Relaxed structures: V2Ti2O7

In V2Ti2O7, every Ti atom was replaced by Nb, Mo or Hf. Each began in the structure of V2Ti2O7, and the atoms and the lattice relaxed within its symmetry.

V2Ti2O7 (C2/m), spin-polarized, relaxed in PBEsol (VASP):
{"group": "C2/m", "cell": {"a": 6.111, "b": 8.565, "c": 5.079, "beta": 98.89}, "sites": [["O", "2c", 0, 0, 0.5], ["O", "4i", 0.0739, 0.5, 0.2555], ["O", "8j", 0.2297, 0.1826, 0.1953], ["Ti", "4i", 0.2396, 0.5, 0.6107], ["V", "4g", 0, 0.3165, 0]]}

V2Nb2O7 (C2/m), spin-polarized, relaxed in PBEsol (VASP) (doubtful):
{"group": "C2/m", "cell": {"a": 6.109, "b": 8.743, "c": 5.254, "beta": 98.82}, "sites": [["Nb", "4i", 0.2254, 0.5, 0.6126], ["O", "2c", 0, 0, 0.5], ["O", "4i", 0.0943, 0.5, 0.2329], ["O", "8j", 0.2329, 0.1871, 0.2034], ["V", "4g", 0, 0.3203, 0]]}

V2Mo2O7 (C2/m), spin-polarized, unstable to distortion according to a learned potential, relaxed in PBEsol (VASP):
{"group": "C2/m", "cell": {"a": 5.86, "b": 8.646, "c": 5.361, "beta": 101.42}, "sites": [["Mo", "4i", 0.2133, 0.5, 0.6005], ["O", "2c", 0, 0, 0.5], ["O", "4i", 0.0924, 0.5, 0.226], ["O", "8j", 0.2398, 0.1834, 0.1994], ["V", "4g", 0, 0.3167, 0]]}

V2Hf2O7 (C2/m), spin-polarized, unstable to distortion according to a learned potential, relaxed in PBEsol (VASP):
{"group": "C2/m", "cell": {"a": 6.518, "b": 8.404, "c": 5.281, "beta": 98.15}, "sites": [["Hf", "4i", 0.2347, 0.5, 0.5982], ["O", "2c", 0, 0, 0.5], ["O", "4i", 0.0622, 0.5, 0.2446], ["O", "8j", 0.2353, 0.1985, 0.2036], ["V", "4g", 0, 0.3072, 0]]}

V2Nb2O7 (C2/m), held on the lattice of V2Ti2O7, spin-polarized, relaxed in r2SCAN (VASP):
{"group": "C2/m", "cell": {"a": 6.222, "b": 8.472, "c": 5.099, "beta": 98.79}, "sites": [["Nb", "4i", 0.2297, 0.5, 0.609], ["O", "2c", 0, 0, 0.5], ["O", "4i", 0.0876, 0.5, 0.2382], ["O", "8j", 0.2486, 0.1975, 0.2237], ["V", "4g", 0, 0.3108, 0]]}

V2Nb2O7 (C2/m), held on the lattice of V2Ti2O7, spin-polarized, relaxed in PBEsol (VASP):
{"group": "C2/m", "cell": {"a": 6.11, "b": 8.568, "c": 5.078, "beta": 98.91}, "sites": [["Nb", "4i", 0.2239, 0.5, 0.6103], ["O", "2c", 0, 0, 0.5], ["O", "4i", 0.0963, 0.5, 0.2269], ["O", "8j", 0.241, 0.1951, 0.2129], ["V", "4g", 0, 0.3162, 0]]}
